Relaxed structures: Ca3ZnAl3Sn2

In Ca3ZnAl3Sn2, one Sn atom in 12 was replaced by Ge, In or Sb. All runs used one cell of 54 atoms, in which the atoms and the lattice relaxed.

Ca3ZnAl3Sn2 (P31m), relaxed in r2SCAN:
{"group": "P31m", "cell": {"a": 7.343, "c": 4.475}, "sites": [["Al", "3c", 0, 0.7721, 0.4999], ["Ca", "3c", 0, 0.4075, 0.0001], ["Sn", "2b", "1/3", "2/3", 0.5001], ["Zn", "1a", 0, 0, 0]]}

Ca3ZnAl3Sn2 (P31m), relaxed in PBEsol:
{"group": "P31m", "cell": {"a": 7.28, "c": 4.44}, "sites": [["Al", "3c", 0, 0.2291, 0.5001], ["Ca", "3c", 0, 0.5928, 0.9999], ["Sn", "2b", "1/3", "2/3", 0.4999], ["Zn", "1a", 0, 0, 0]]}

Ca3ZnAl3Sn2 (P31m), relaxed in r2SCAN+D3(BJ)-ATM:
{"group": "P31m", "cell": {"a": 7.302, "c": 4.451}, "sites": [["Al", "3c", 0, 0.228, 0.5001], ["Ca", "3c", 0, 0.5925, 0], ["Sn", "2b", "1/3", "2/3", 0.4999], ["Zn", "1a", 0, 0, 0]]}

Ca3ZnAl3Sn2 (P31m), relaxed in HSE06:
{"group": "P31m", "cell": {"a": 7.361, "c": 4.504}, "sites": [["Al", "3c", 0, 0.2302, 0.5002], ["Ca", "3c", 0, 0.59, 0.9999], ["Sn", "2b", "1/3", "2/3", 0.4998], ["Zn", "1a", 0, 0, 0]]}

Ca3ZnAl3Sn2 (P31m), relaxed in HISS:
{"group": "P31m", "cell": {"a": 7.347, "c": 4.498}, "sites": [["Al", "3c", 0, 0.7697, 0.4997], ["Ca", "3c", 0, 0.4103, 0.0001], ["Sn", "2b", "1/3", "2/3", 0.5003], ["Zn", "1a", 0, 0, 0]]}

Ge substituting for Sn in Ca3ZnAl3Sn2 (P31m), 1 in 12, relaxed in r2SCAN:
{"group": "R3", "cell": {"a": 12.673, "c": 26.818}, "sites": [["Al", "9b", 0.151, 0.7417, 0.5833], ["Al", "9b", 0.1516, 0.7432, 0.4164], ["Al", "9b", 0.1519, 0.744, 0.2501], ["Al", "9b", 0.1519, 0.7425, 0.7501], ["Al", "9b", 0.1521, 0.7429, 0.0835], ["Al", "9b", 0.1564, 0.7394, 0.9167], ["Ca", "9b", 0.0584, 0.1928, 0.3315], ["Ca", "9b", 0.0586, 0.1929, 0.1685], ["Ca", "9b", 0.0617, 0.1975, 0.5001], ["Ca", "9b", 0.0618, 0.1979, 0.6667], ["Ca", "9b", 0.0619, 0.1979, 0.8331], ["Ca", "9b", 0.0621, 0.1977, 0], ["Ge", "3a", 0, 0, 0.25], ["Sn", "3a", 0, 0, 0.0834], ["Sn", "3a", 0, 0, 0.4167], ["Sn", "3a", 0, 0, 0.5834], ["Sn", "3a", 0, 0, 0.7499], ["Sn", "3a", 0, 0, 0.9165], ["Sn", "9b", 0.0012, 0.334, 0.5833], ["Sn", "9b", 0.0013, 0.3336, 0.0833], ["Zn", "9b", 0.0006, 0.6687, 0.167], ["Zn", "9b", 0.0007, 0.6689, 0.333]]}

Ge substituting for Sn in Ca3ZnAl3Sn2 (P31m), 1 in 12, relaxed in PBEsol:
{"group": "R3", "cell": {"a": 12.567, "c": 26.591}, "sites": [["Al", "9b", 0.1516, 0.7419, 0.9167], ["Al", "9b", 0.1526, 0.7437, 0.7498], ["Al", "9b", 0.1527, 0.7429, 0.0834], ["Al", "9b", 0.1528, 0.7444, 0.5834], ["Al", "9b", 0.1528, 0.7431, 0.4169], ["Al", "9b", 0.1578, 0.7395, 0.25], ["Ca", "9b", 0.0586, 0.193, 0.665], ["Ca", "9b", 0.0589, 0.1931, 0.5018], ["Ca", "9b", 0.062, 0.1978, 0.8335], ["Ca", "9b", 0.0621, 0.1981, 0], ["Ca", "9b", 0.0622, 0.1981, 0.1664], ["Ca", "9b", 0.0625, 0.1979, 0.3333], ["Ge", "3a", 0, 0, 0.5833], ["Sn", "3a", 0, 0, 0.0832], ["Sn", "3a", 0, 0, 0.2499], ["Sn", "3a", 0, 0, 0.4166], ["Sn", "3a", 0, 0, 0.7501], ["Sn", "3a", 0, 0, 0.9168], ["Sn", "9b", 0.0012, 0.3335, 0.4167], ["Sn", "9b", 0.0012, 0.3342, 0.9167], ["Zn", "9b", 0.0006, 0.6687, 0.5003], ["Zn", "9b", 0.0007, 0.669, 0.6663]]}

Ge substituting for Sn in Ca3ZnAl3Sn2 (P31m), 1 in 12, relaxed in r2SCAN+D3(BJ)-ATM:
{"group": "R3", "cell": {"a": 12.603, "c": 26.674}, "sites": [["Al", "9b", 0.1511, 0.7417, 0.9167], ["Al", "9b", 0.1518, 0.7433, 0.7498], ["Al", "9b", 0.152, 0.7426, 0.0834], ["Al", "9b", 0.152, 0.744, 0.5834], ["Al", "9b", 0.1522, 0.7429, 0.4169], ["Al", "9b", 0.1566, 0.7394, 0.25], ["Ca", "9b", 0.0584, 0.1928, 0.6649], ["Ca", "9b", 0.0586, 0.1929, 0.5018], ["Ca", "9b", 0.0618, 0.1976, 0.8335], ["Ca", "9b", 0.0618, 0.1979, 0.0001], ["Ca", "9b", 0.0619, 0.1979, 0.1664], ["Ca", "9b", 0.0621, 0.1978, 0.3333], ["Ge", "3a", 0, 0, 0.5833], ["Sn", "3a", 0, 0, 0.0832], ["Sn", "3a", 0, 0, 0.2499], ["Sn", "3a", 0, 0, 0.4167], ["Sn", "3a", 0, 0, 0.75], ["Sn", "3a", 0, 0, 0.9168], ["Sn", "9b", 0.0012, 0.334, 0.9166], ["Sn", "9b", 0.0013, 0.3336, 0.4167], ["Zn", "9b", 0.0006, 0.6687, 0.5004], ["Zn", "9b", 0.0007, 0.6689, 0.6663]]}

Ge substituting for Sn in Ca3ZnAl3Sn2 (P31m), 1 in 12, relaxed in HSE06:
{"group": "R3", "cell": {"a": 12.702, "c": 26.991}, "sites": [["Al", "9b", 0.153, 0.7428, 0.9167], ["Al", "9b", 0.153, 0.7439, 0.7498], ["Al", "9b", 0.1531, 0.7446, 0.5834], ["Al", "9b", 0.1533, 0.7433, 0.0834], ["Al", "9b", 0.1533, 0.7433, 0.4169], ["Al", "9b", 0.1582, 0.7395, 0.25], ["Ca", "9b", 0.057, 0.1923, 0.6649], ["Ca", "9b", 0.0574, 0.1925, 0.5018], ["Ca", "9b", 0.0602, 0.1968, 0.8335], ["Ca", "9b", 0.0602, 0.1972, 0], ["Ca", "9b", 0.0603, 0.1971, 0.1664], ["Ca", "9b", 0.0607, 0.197, 0.3333], ["Ge", "3a", 0, 0, 0.5833], ["Sn", "3a", 0, 0, 0.0832], ["Sn", "3a", 0, 0, 0.2499], ["Sn", "3a", 0, 0, 0.4167], ["Sn", "3a", 0, 0, 0.75], ["Sn", "3a", 0, 0, 0.9167], ["Sn", "9b", 0.0011, 0.3343, 0.9166], ["Sn", "9b", 0.0012, 0.3335, 0.4166], ["Zn", "9b", 0.0005, 0.6685, 0.5005], ["Zn", "9b", 0.0007, 0.6689, 0.6663]]}

Ge substituting for Sn in Ca3ZnAl3Sn2 (P31m), 1 in 12, relaxed in HISS:
{"group": "R3", "cell": {"a": 12.674, "c": 26.958}, "sites": [["Al", "9b", 0.1529, 0.7438, 0.4164], ["Al", "9b", 0.1529, 0.7445, 0.2501], ["Al", "9b", 0.1532, 0.743, 0.5834], ["Al", "9b", 0.1532, 0.7433, 0.7501], ["Al", "9b", 0.1533, 0.7434, 0.0836], ["Al", "9b", 0.1581, 0.7395, 0.9167], ["Ca", "9b", 0.0569, 0.1922, 0.3316], ["Ca", "9b", 0.0573, 0.1924, 0.1684], ["Ca", "9b", 0.06, 0.1967, 0.5002], ["Ca", "9b", 0.06, 0.1971, 0.6667], ["Ca", "9b", 0.0602, 0.197, 0.833], ["Ca", "9b", 0.0605, 0.1969, 0], ["Ge", "3a", 0, 0, 0.2499], ["Sn", "3a", 0, 0, 0.0833], ["Sn", "3a", 0, 0, 0.4166], ["Sn", "3a", 0, 0, 0.5834], ["Sn", "3a", 0, 0, 0.7499], ["Sn", "3a", 0, 0, 0.9165], ["Sn", "9b", 0.001, 0.3343, 0.5833], ["Sn", "9b", 0.0012, 0.3336, 0.0833], ["Zn", "9b", 0.0005, 0.6685, 0.1671], ["Zn", "9b", 0.0007, 0.6688, 0.3329]]}

In substituting for Sn in Ca3ZnAl3Sn2 (P31m), 1 in 12, relaxed in r2SCAN:
{"group": "R3", "cell": {"a": 12.692, "c": 26.952}, "sites": [["Al", "9b", 0.1489, 0.7397, 0.5833], ["Al", "9b", 0.1521, 0.7428, 0.0835], ["Al", "9b", 0.1522, 0.7429, 0.7499], ["Al", "9b", 0.1523, 0.7427, 0.4167], ["Al", "9b", 0.1529, 0.7428, 0.2501], ["Al", "9b", 0.155, 0.743, 0.9167], ["Ca", "9b", 0.0604, 0.197, 0.8335], ["Ca", "9b", 0.0604, 0.1969, 0.9998], ["Ca", "9b", 0.0607, 0.197, 0.1665], ["Ca", "9b", 0.0608, 0.197, 0.3334], ["Ca", "9b", 0.0613, 0.1974, 0.6667], ["Ca", "9b", 0.0614, 0.1973, 0.5], ["In", "3a", 0, 0, 0.25], ["Sn", "3a", 0, 0, 0.083], ["Sn", "3a", 0, 0, 0.4168], ["Sn", "3a", 0, 0, 0.5835], ["Sn", "3a", 0, 0, 0.75], ["Sn", "3a", 0, 0, 0.9165], ["Sn", "9b", 0.0002, 0.3335, 0.0833], ["Sn", "9b", 0.0006, 0.3338, 0.25], ["Zn", "9b", 0.0001, 0.6669, 0.8329], ["Zn", "9b", 0.0005, 0.6667, 0.6671]]}

In substituting for Sn in Ca3ZnAl3Sn2 (P31m), 1 in 12, relaxed in PBEsol:
{"group": "R3", "cell": {"a": 12.595, "c": 26.701}, "sites": [["Al", "9b", 0.1503, 0.7406, 0.9166], ["Al", "9b", 0.1528, 0.7431, 0.4168], ["Al", "9b", 0.1529, 0.7432, 0.0832], ["Al", "9b", 0.1529, 0.7431, 0.75], ["Al", "9b", 0.1535, 0.7431, 0.5834], ["Al", "9b", 0.1551, 0.7431, 0.25], ["Ca", "9b", 0.0608, 0.1971, 0.1668], ["Ca", "9b", 0.0609, 0.197, 0.3332], ["Ca", "9b", 0.061, 0.1974, 0.4999], ["Ca", "9b", 0.061, 0.1973, 0.6667], ["Ca", "9b", 0.0617, 0.1975, 0], ["Ca", "9b", 0.0617, 0.1974, 0.8333], ["In", "3a", 0, 0, 0.5833], ["Sn", "3a", 0, 0, 0.0834], ["Sn", "3a", 0, 0, 0.2499], ["Sn", "3a", 0, 0, 0.4165], ["Sn", "3a", 0, 0, 0.7501], ["Sn", "3a", 0, 0, 0.9168], ["Sn", "9b", 0.0001, 0.3334, 0.4167], ["Sn", "9b", 0.0003, 0.333, 0.9167], ["Zn", "9b", 0.0001, 0.6665, 0.8331], ["Zn", "9b", 0.0001, 0.667, 0.3336]]}

In substituting for Sn in Ca3ZnAl3Sn2 (P31m), 1 in 12, relaxed in r2SCAN+D3(BJ)-ATM:
{"group": "R3", "cell": {"a": 12.628, "c": 26.801}, "sites": [["Al", "9b", 0.1491, 0.7399, 0.9166], ["Al", "9b", 0.1521, 0.7428, 0.4168], ["Al", "9b", 0.1522, 0.7427, 0.7501], ["Al", "9b", 0.1522, 0.7429, 0.0832], ["Al", "9b", 0.1528, 0.7428, 0.5834], ["Al", "9b", 0.1549, 0.7429, 0.25], ["Ca", "9b", 0.0604, 0.197, 0.1668], ["Ca", "9b", 0.0605, 0.1969, 0.3331], ["Ca", "9b", 0.0607, 0.197, 0.4999], ["Ca", "9b", 0.0608, 0.197, 0.6667], ["Ca", "9b", 0.0613, 0.1974, 0.0001], ["Ca", "9b", 0.0614, 0.1973, 0.8333], ["In", "3a", 0, 0, 0.5833], ["Sn", "3a", 0, 0, 0.0834], ["Sn", "3a", 0, 0, 0.2498], ["Sn", "3a", 0, 0, 0.4164], ["Sn", "3a", 0, 0, 0.7502], ["Sn", "3a", 0, 0, 0.9168], ["Sn", "9b", 0.0002, 0.3335, 0.4166], ["Sn", "9b", 0.0006, 0.3338, 0.5833], ["Zn", "9b", 0.0001, 0.6669, 0.1663], ["Zn", "9b", 0.0004, 0.6667, 0.0004]]}

In substituting for Sn in Ca3ZnAl3Sn2 (P31m), 1 in 12, relaxed in HSE06:
{"group": "R3", "cell": {"a": 12.723, "c": 27.139}, "sites": [["Al", "9b", 0.1498, 0.7398, 0.9166], ["Al", "9b", 0.1538, 0.7434, 0.7501], ["Al", "9b", 0.1538, 0.7438, 0.0832], ["Al", "9b", 0.1538, 0.7436, 0.4168], ["Al", "9b", 0.1546, 0.7433, 0.5835], ["Al", "9b", 0.1564, 0.7442, 0.25], ["Ca", "9b", 0.0587, 0.1961, 0.3331], ["Ca", "9b", 0.0587, 0.1962, 0.1668], ["Ca", "9b", 0.0591, 0.1962, 0.4997], ["Ca", "9b", 0.0593, 0.1962, 0.6668], ["Ca", "9b", 0.0599, 0.1966, 0.0001], ["Ca", "9b", 0.0601, 0.1966, 0.8333], ["In", "3a", 0, 0, 0.5833], ["Sn", "3a", 0, 0, 0.0834], ["Sn", "3a", 0, 0, 0.2498], ["Sn", "3a", 0, 0, 0.4162], ["Sn", "3a", 0, 0, 0.7502], ["Sn", "3a", 0, 0, 0.9168], ["Sn", "9b", 0.0001, 0.3331, 0.7499], ["Sn", "9b", 0.001, 0.3341, 0.5833], ["Zn", "9b", 0, 0.6672, 0.3339], ["Zn", "9b", 0.0002, 0.6665, 0.8328]]}

In substituting for Sn in Ca3ZnAl3Sn2 (P31m), 1 in 12, relaxed in HISS:
{"group": "R3", "cell": {"a": 12.697, "c": 27.103}, "sites": [["Al", "9b", 0.1495, 0.7396, 0.9166], ["Al", "9b", 0.1539, 0.7434, 0.7502], ["Al", "9b", 0.154, 0.7439, 0.0832], ["Al", "9b", 0.1541, 0.7437, 0.4168], ["Al", "9b", 0.1547, 0.7433, 0.5835], ["Al", "9b", 0.1566, 0.7444, 0.25], ["Ca", "9b", 0.0584, 0.196, 0.3331], ["Ca", "9b", 0.0584, 0.1961, 0.1668], ["Ca", "9b", 0.0589, 0.196, 0.4997], ["Ca", "9b", 0.0592, 0.1961, 0.6668], ["Ca", "9b", 0.0597, 0.1965, 0.0002], ["Ca", "9b", 0.0599, 0.1965, 0.8333], ["In", "3a", 0, 0, 0.5833], ["Sn", "3a", 0, 0, 0.0834], ["Sn", "3a", 0, 0, 0.2498], ["Sn", "3a", 0, 0, 0.4162], ["Sn", "3a", 0, 0, 0.7502], ["Sn", "3a", 0, 0, 0.9168], ["Sn", "9b", 0.0001, 0.3331, 0.7499], ["Sn", "9b", 0.0012, 0.3342, 0.5833], ["Zn", "9b", 0.0002, 0.6671, 0.166], ["Zn", "9b", 0.0006, 0.6667, 0.0007]]}

Sb substituting for Sn in Ca3ZnAl3Sn2 (P31m), 1 in 12, relaxed in r2SCAN:
{"group": "R3", "cell": {"a": 12.75, "c": 26.778}, "sites": [["Al", "9b", 0.1449, 0.7432, 0.2501], ["Al", "9b", 0.1514, 0.7422, 0.4165], ["Al", "9b", 0.1516, 0.7426, 0.5833], ["Al", "9b", 0.1518, 0.7424, 0.0836], ["Al", "9b", 0.1519, 0.743, 0.75], ["Al", "9b", 0.1557, 0.745, 0.9167], ["Ca", "9b", 0.0611, 0.197, 0.8331], ["Ca", "9b", 0.0614, 0.1973, 0], ["Ca", "9b", 0.0626, 0.1977, 0.1663], ["Ca", "9b", 0.0626, 0.1974, 0.3337], ["Ca", "9b", 0.0626, 0.1987, 0.6661], ["Ca", "9b", 0.0629, 0.1987, 0.5007], ["Sb", "3a", 0, 0, 0.5834], ["Sn", "3a", 0, 0, 0.0832], ["Sn", "3a", 0, 0, 0.2501], ["Sn", "3a", 0, 0, 0.4176], ["Sn", "3a", 0, 0, 0.7492], ["Sn", "3a", 0, 0, 0.9165], ["Sn", "9b", 0.0002, 0.3329, 0.4167], ["Sn", "9b", 0.0012, 0.3342, 0.9167], ["Zn", "9b", 0.0002, 0.6674, 0], ["Zn", "9b", 0.0004, 0.6675, 0.8334]]}

Sb substituting for Sn in Ca3ZnAl3Sn2 (P31m), 1 in 12, relaxed in PBEsol:
{"group": "R3", "cell": {"a": 12.639, "c": 26.546}, "sites": [["Al", "9b", 0.1474, 0.7437, 0.25], ["Al", "9b", 0.1525, 0.7428, 0.4165], ["Al", "9b", 0.1526, 0.7432, 0.5833], ["Al", "9b", 0.1528, 0.7429, 0.0835], ["Al", "9b", 0.1529, 0.7435, 0.75], ["Al", "9b", 0.1557, 0.745, 0.9167], ["Ca", "9b", 0.0615, 0.1972, 0.8331], ["Ca", "9b", 0.0617, 0.1975, 0], ["Ca", "9b", 0.0627, 0.1976, 0.3336], ["Ca", "9b", 0.0628, 0.1979, 0.1664], ["Ca", "9b", 0.0629, 0.1987, 0.6662], ["Ca", "9b", 0.0631, 0.1987, 0.5005], ["Sb", "3a", 0, 0, 0.5834], ["Sn", "3a", 0, 0, 0.0833], ["Sn", "3a", 0, 0, 0.2501], ["Sn", "3a", 0, 0, 0.4175], ["Sn", "3a", 0, 0, 0.7492], ["Sn", "3a", 0, 0, 0.9165], ["Sn", "9b", 0.0001, 0.333, 0.4167], ["Sn", "9b", 0.0007, 0.3339, 0.9167], ["Zn", "9b", 0.0002, 0.6673, 0], ["Zn", "9b", 0.0003, 0.6675, 0.8334]]}

Sb substituting for Sn in Ca3ZnAl3Sn2 (P31m), 1 in 12, relaxed in r2SCAN+D3(BJ)-ATM:
{"group": "R3", "cell": {"a": 12.678, "c": 26.635}, "sites": [["Al", "9b", 0.1454, 0.7433, 0.2501], ["Al", "9b", 0.1515, 0.7422, 0.4165], ["Al", "9b", 0.1517, 0.7427, 0.5833], ["Al", "9b", 0.1519, 0.7425, 0.0836], ["Al", "9b", 0.152, 0.7431, 0.75], ["Al", "9b", 0.1555, 0.7448, 0.9167], ["Ca", "9b", 0.0612, 0.1971, 0.8331], ["Ca", "9b", 0.0614, 0.1974, 0], ["Ca", "9b", 0.0626, 0.1977, 0.1663], ["Ca", "9b", 0.0626, 0.1974, 0.3337], ["Ca", "9b", 0.0627, 0.1987, 0.6662], ["Ca", "9b", 0.0629, 0.1987, 0.5006], ["Sb", "3a", 0, 0, 0.5834], ["Sn", "3a", 0, 0, 0.0832], ["Sn", "3a", 0, 0, 0.2501], ["Sn", "3a", 0, 0, 0.4175], ["Sn", "3a", 0, 0, 0.7492], ["Sn", "3a", 0, 0, 0.9165], ["Sn", "9b", 0.0001, 0.3329, 0.4167], ["Sn", "9b", 0.001, 0.3341, 0.9167], ["Zn", "9b", 0.0001, 0.6673, 0], ["Zn", "9b", 0.0003, 0.6674, 0.8334]]}

Sb substituting for Sn in Ca3ZnAl3Sn2 (P31m), 1 in 12, relaxed in HSE06:
{"group": "R3", "cell": {"a": 12.778, "c": 26.946}, "sites": [["Al", "9b", 0.1458, 0.7432, 0.2501], ["Al", "9b", 0.1527, 0.7428, 0.4166], ["Al", "9b", 0.1533, 0.7442, 0.5833], ["Al", "9b", 0.1534, 0.7431, 0.0835], ["Al", "9b", 0.1536, 0.7441, 0.75], ["Al", "9b", 0.1574, 0.7455, 0.9167], ["Ca", "9b", 0.0596, 0.1963, 0.833], ["Ca", "9b", 0.06, 0.1967, 0], ["Ca", "9b", 0.0609, 0.1979, 0.6661], ["Ca", "9b", 0.0613, 0.1979, 0.5008], ["Ca", "9b", 0.0614, 0.197, 0.1662], ["Ca", "9b", 0.0614, 0.1966, 0.3338], ["Sb", "3a", 0, 0, 0.5834], ["Sn", "3a", 0, 0, 0.0831], ["Sn", "3a", 0, 0, 0.2501], ["Sn", "3a", 0, 0, 0.4176], ["Sn", "3a", 0, 0, 0.7492], ["Sn", "3a", 0, 0, 0.9164], ["Sn", "9b", 0.0001, 0.3327, 0.4166], ["Sn", "9b", 0.0017, 0.3348, 0.9166], ["Zn", "9b", 0.0003, 0.6676, 0.8333], ["Zn", "9b", 0.0007, 0.6667, 0.6667]]}

Sb substituting for Sn in Ca3ZnAl3Sn2 (P31m), 1 in 12, relaxed in HISS:
{"group": "R3", "cell": {"a": 12.752, "c": 26.919}, "sites": [["Al", "9b", 0.145, 0.743, 0.9167], ["Al", "9b", 0.1526, 0.7427, 0.0832], ["Al", "9b", 0.1533, 0.7443, 0.25], ["Al", "9b", 0.1534, 0.7431, 0.7502], ["Al", "9b", 0.1536, 0.7442, 0.4166], ["Al", "9b", 0.1578, 0.7456, 0.5833], ["Ca", "9b", 0.0593, 0.1962, 0.4997], ["Ca", "9b", 0.0598, 0.1966, 0.6667], ["Ca", "9b", 0.0607, 0.1979, 0.3327], ["Ca", "9b", 0.0612, 0.1979, 0.1675], ["Ca", "9b", 0.0613, 0.1969, 0.8328], ["Ca", "9b", 0.0613, 0.1965, 0.0005], ["Sb", "3a", 0, 0, 0.2501], ["Sn", "3a", 0, 0, 0.0843], ["Sn", "3a", 0, 0, 0.4158], ["Sn", "3a", 0, 0, 0.5831], ["Sn", "3a", 0, 0, 0.7498], ["Sn", "3a", 0, 0, 0.9167], ["Sn", "9b", 0.0001, 0.3326, 0.0833], ["Sn", "9b", 0.0019, 0.335, 0.5833], ["Zn", "9b", 0.0003, 0.6675, 0.5], ["Zn", "9b", 0.0008, 0.6668, 0.3334]]}
